Relaxed structures: CaRu4Sn6

In CaRu4Sn6, one Sn atom in 18 (site 1 of 2) was replaced by Al, Ga or Bi. All runs used one cell of 33 atoms, in which the atoms and the lattice relaxed.

CaRu4Sn6 (I-42m), relaxed in PBEsol:
{"group": "I-42m", "cell": {"a": 6.844, "c": 9.807}, "sites": [["Ca", "2a", 0, 0, 0], ["Ru", "8i", 0.166, 0.166, 0.4199], ["Sn", "4c", 0, 0.5, 0], ["Sn", "8i", 0.1798, 0.1798, 0.7077]]}

CaRu4Sn6 (I-42m), relaxed in HSE06:
{"group": "I-42m", "cell": {"a": 6.834, "c": 9.857}, "sites": [["Ca", "2a", 0, 0, 0], ["Ru", "8i", 0.1627, 0.1627, 0.4176], ["Sn", "4c", 0, 0.5, 0], ["Sn", "8i", 0.18, 0.18, 0.7103]]}

Al substituting for Sn (site 1 of 2) in CaRu4Sn6 (I-42m), 1 in 18, relaxed in r2SCAN:
{"group": "I222", "cell": {"a": 6.797, "b": 6.903, "c": 29.593}, "sites": [["Al", "2d", 0, 0.5, 0], ["Ca", "2a", 0, 0, 0], ["Ca", "4i", 0, 0, 0.3355], ["Ru", "8k", 0.1651, 0.1672, 0.8065], ["Ru", "8k", 0.1664, 0.1675, 0.1395], ["Ru", "8k", 0.1704, 0.1664, 0.4735], ["Sn", "2b", 0, 0.5, 0.5], ["Sn", "4j", 0, 0.5, 0.1665], ["Sn", "4j", 0, 0.5, 0.3338], ["Sn", "8k", 0.1815, 0.1754, 0.2363], ["Sn", "8k", 0.1816, 0.1777, 0.9029], ["Sn", "8k", 0.1912, 0.1747, 0.5676]]}

Al substituting for Sn (site 1 of 2) in CaRu4Sn6 (I-42m), 1 in 18, relaxed in PBEsol:
{"group": "I222", "cell": {"a": 6.754, "b": 6.862, "c": 29.481}, "sites": [["Al", "2d", 0, 0.5, 0], ["Ca", "2a", 0, 0, 0], ["Ca", "4i", 0, 0, 0.3353], ["Ru", "8k", 0.1647, 0.1665, 0.8068], ["Ru", "8k", 0.1659, 0.1668, 0.1398], ["Ru", "8k", 0.1696, 0.1656, 0.4737], ["Sn", "2b", 0, 0.5, 0.5], ["Sn", "4j", 0, 0.5, 0.1665], ["Sn", "4j", 0, 0.5, 0.3337], ["Sn", "8k", 0.1826, 0.1767, 0.2363], ["Sn", "8k", 0.1828, 0.1786, 0.9029], ["Sn", "8k", 0.1921, 0.1758, 0.5677]]}

Al substituting for Sn (site 1 of 2) in CaRu4Sn6 (I-42m), 1 in 18, relaxed in HSE06:
{"group": "I222", "cell": {"a": 6.751, "b": 6.848, "c": 29.63}, "sites": [["Al", "2d", 0, 0.5, 0], ["Ca", "2a", 0, 0, 0], ["Ca", "4i", 0, 0, 0.3358], ["Ru", "8k", 0.1606, 0.1635, 0.8061], ["Ru", "8k", 0.1629, 0.1644, 0.139], ["Ru", "8k", 0.1673, 0.1634, 0.4731], ["Sn", "2b", 0, 0.5, 0.5], ["Sn", "4j", 0, 0.5, 0.1663], ["Sn", "4j", 0, 0.5, 0.334], ["Sn", "8k", 0.1827, 0.1758, 0.2373], ["Sn", "8k", 0.183, 0.1784, 0.9038], ["Sn", "8k", 0.1918, 0.1756, 0.5683]]}

Ga substituting for Sn (site 1 of 2) in CaRu4Sn6 (I-42m), 1 in 18, relaxed in r2SCAN:
{"group": "I222", "cell": {"a": 6.814, "b": 6.892, "c": 29.57}, "sites": [["Ca", "2a", 0, 0, 0], ["Ca", "4i", 0, 0, 0.3346], ["Ga", "2d", 0, 0.5, 0], ["Ru", "8k", 0.1656, 0.1671, 0.8066], ["Ru", "8k", 0.1671, 0.1677, 0.1394], ["Ru", "8k", 0.1709, 0.1665, 0.4737], ["Sn", "2b", 0, 0.5, 0.5], ["Sn", "4j", 0, 0.5, 0.1665], ["Sn", "4j", 0, 0.5, 0.3338], ["Sn", "8k", 0.1808, 0.1785, 0.9028], ["Sn", "8k", 0.1808, 0.1764, 0.2361], ["Sn", "8k", 0.1864, 0.1756, 0.568]]}

Ga substituting for Sn (site 1 of 2) in CaRu4Sn6 (I-42m), 1 in 18, relaxed in PBEsol:
{"group": "I222", "cell": {"a": 6.764, "b": 6.856, "c": 29.461}, "sites": [["Ca", "2a", 0, 0, 0], ["Ca", "4i", 0, 0, 0.3343], ["Ga", "2d", 0, 0.5, 0], ["Ru", "8k", 0.1649, 0.1664, 0.8069], ["Ru", "8k", 0.1669, 0.1676, 0.1398], ["Ru", "8k", 0.1708, 0.1663, 0.4741], ["Sn", "2b", 0, 0.5, 0.5], ["Sn", "4j", 0, 0.5, 0.1665], ["Sn", "4j", 0, 0.5, 0.3336], ["Sn", "8k", 0.1822, 0.1787, 0.9028], ["Sn", "8k", 0.1824, 0.1775, 0.2361], ["Sn", "8k", 0.1874, 0.1759, 0.5681]]}

Ga substituting for Sn (site 1 of 2) in CaRu4Sn6 (I-42m), 1 in 18, relaxed in HSE06:
{"group": "I222", "cell": {"a": 6.78, "b": 6.837, "c": 29.639}, "sites": [["Ca", "2a", 0, 0, 0], ["Ca", "4i", 0, 0, 0.3351], ["Ga", "2d", 0, 0.5, 0], ["Ru", "8k", 0.161, 0.1627, 0.806], ["Ru", "8k", 0.1622, 0.1632, 0.139], ["Ru", "8k", 0.1647, 0.1619, 0.4729], ["Sn", "2b", 0, 0.5, 0.5], ["Sn", "4j", 0, 0.5, 0.1664], ["Sn", "4j", 0, 0.5, 0.3339], ["Sn", "8k", 0.1815, 0.1772, 0.2373], ["Sn", "8k", 0.1816, 0.1795, 0.904], ["Sn", "8k", 0.1879, 0.1768, 0.569]]}

Bi substituting for Sn (site 1 of 2) in CaRu4Sn6 (I-42m), 1 in 18, relaxed in r2SCAN:
{"group": "I222", "cell": {"a": 6.893, "b": 6.918, "c": 29.521}, "sites": [["Bi", "2b", 0, 0.5, 0.5], ["Ca", "2a", 0, 0, 0], ["Ca", "4i", 0, 0, 0.3319], ["Ru", "8k", 0.1662, 0.1669, 0.1938], ["Ru", "8k", 0.1668, 0.1649, 0.5271], ["Ru", "8k", 0.167, 0.1667, 0.8603], ["Sn", "2d", 0, 0.5, 0], ["Sn", "4j", 0, 0.5, 0.1671], ["Sn", "4j", 0, 0.5, 0.3332], ["Sn", "8k", 0.1774, 0.1787, 0.098], ["Sn", "8k", 0.1798, 0.1781, 0.7644], ["Sn", "8k", 0.18, 0.1722, 0.4297]]}

Bi substituting for Sn (site 1 of 2) in CaRu4Sn6 (I-42m), 1 in 18, relaxed in PBEsol:
{"group": "I222", "cell": {"a": 6.85, "b": 6.877, "c": 29.404}, "sites": [["Bi", "2b", 0, 0.5, 0.5], ["Ca", "2a", 0, 0, 0], ["Ca", "4i", 0, 0, 0.332], ["Ru", "8k", 0.1655, 0.1663, 0.1935], ["Ru", "8k", 0.1661, 0.1643, 0.5269], ["Ru", "8k", 0.1662, 0.1659, 0.86], ["Sn", "2d", 0, 0.5, 0], ["Sn", "4j", 0, 0.5, 0.1671], ["Sn", "4j", 0, 0.5, 0.3331], ["Sn", "8k", 0.1787, 0.1797, 0.0978], ["Sn", "8k", 0.1808, 0.1791, 0.7643], ["Sn", "8k", 0.1812, 0.1735, 0.4297]]}

Bi substituting for Sn (site 1 of 2) in CaRu4Sn6 (I-42m), 1 in 18, relaxed in HSE06:
{"group": "I222", "cell": {"a": 6.847, "b": 6.865, "c": 29.526}, "sites": [["Bi", "2b", 0, 0.5, 0.5], ["Ca", "2a", 0, 0, 0], ["Ca", "4i", 0, 0, 0.332], ["Ru", "8k", 0.1638, 0.1645, 0.1941], ["Ru", "8k", 0.1642, 0.1628, 0.5274], ["Ru", "8k", 0.1646, 0.1642, 0.8606], ["Sn", "2d", 0, 0.5, 0], ["Sn", "4j", 0, 0.5, 0.1672], ["Sn", "4j", 0, 0.5, 0.3332], ["Sn", "8k", 0.1786, 0.1799, 0.0974], ["Sn", "8k", 0.1805, 0.1789, 0.7637], ["Sn", "8k", 0.181, 0.1735, 0.4292]]}
